Relaxed structures: Ba3Ca2Bi3

In Ba3Ca2Bi3, every Ca atom was replaced by Sr or La. Each began in the structure of Ba3Ca2Bi3, and the atoms and the lattice relaxed within its symmetry.

Ba3La2Bi3 (P-4m2), held on the lattice of Ba3Ca2Bi3, relaxed in PBE (GPAW):
{"group": "P-4m2", "cell": {"a": 4.941, "c": 13.733}, "sites": [["Ba", "1d", 0, 0, 0.5], ["Ba", "2g", 0, 0.5, 0.2323], ["Bi", "1a", 0, 0, 0], ["Bi", "2g", 0, 0.5, 0.6803], ["La", "1b", 0.5, 0.5, 0], ["La", "1c", 0.5, 0.5, 0.5]]}
